Crystal record: ZrRhPtPd (Pmmm)

This crystal was built from ScRhPtPd (Pmmm) by replacing Sc by Zr.

We optimised the atoms and lattice with plane-wave r2SCAN in our DFT code, keeping the symmetry. For comparison we relaxed it with the hybrid HSE06 (our DFT code).

Computing times, on virtual CPUs of a shared AMD EPYC server
Method | k-points | One run
r2SCAN (our DFT code) | 10×10×10 | 78 s on 1 CPU
r2SCAN+SOC (our DFT code) | 10×10×10 | 1.7 min on 2 CPUs
mBEEF (VASP) | 10×10×10 | not given
HSE06 (our DFT code) | 8×8×8 | 63 s on 4 CPUs
HSEsol+SOC (our DFT code) | 8×8×8 | 2.2 min on 12 CPUs
One run is the wall time to compute the 4-atom cell from scratch, at fixed geometry with those k-points, plus any analysis of its bands, orbitals and charges, which differs between methods.

The plasma energy is the unscreened one, from the bands' slopes on the Fermi surface, which was sampled on a fine grid of its own, and not on the k-mesh. It is not the plasmon's energy, which is shifted by transitions between bands. Among metals that have been measured, Drude fits to optical data mostly come within 10% of such values for simple and noble metals. They are up to about 40% lower for transition metals and their compounds, and lower still for strongly correlated ones. The mean over directions is a root mean square. Spin-orbit coupling can matter with Pt: in tests on metals with 5d elements, it lowered the plasma energy by 5% typically and 17% at most. The resistivity is only the part that phonons cause in a perfect, ordered crystal, by the Boltzmann equation with harmonic phonons and no thermal expansion. In tests, half of 74 compounds measured 1.1 to 2 times r2SCAN's value, or 1.2 to 2.1 times PBEsol's, in part from their defects. A quarter measured more, carbides often several times as much, and a few about a third less than was computed. Spin-orbit coupling is left out, and can matter with Pt: in tests with Ta, W, Re, Ir and Pt, leaving it out put the resistivity 4 to 36% low. The mean over directions is the inverse of the mean conductivity, and is near a polycrystal's value. HSE06 tends to make a metal's bands too wide and its moments too large, so a GGA is often nearer to measurement.

The crystal is orthorhombic (Pmmm). Its primitive cell in extended XYZ format, in Å:
4
Lattice="3.9585 0 0 0 3.9375 0 0 0 4.0459" pbc="T T T"
Zr 0 0 0
Rh 1.979 1.969 0
Pd 1.979 0 2.023
Pt 0 1.969 2.023

Property | r2SCAN | HSE06
Formation energy (eV/atom) | −0.921 | −1.044
Volume per atom (Å³) | 15.77 | 15.62
Resistivity from phonons at 300 K (mean over directions), in μΩ cm | 20.2 | n/a
Drude plasma energy (mean over directions), in eV | 4.35 | n/a

It has no band gap in r2SCAN, and the states at the Fermi level are mainly Rh d, Pt d and Pd d. It has none in HSE06 or HSEsol+SOC either.

At 0 K, r2SCAN finds no imaginary vibration in a supercell of 108 atoms.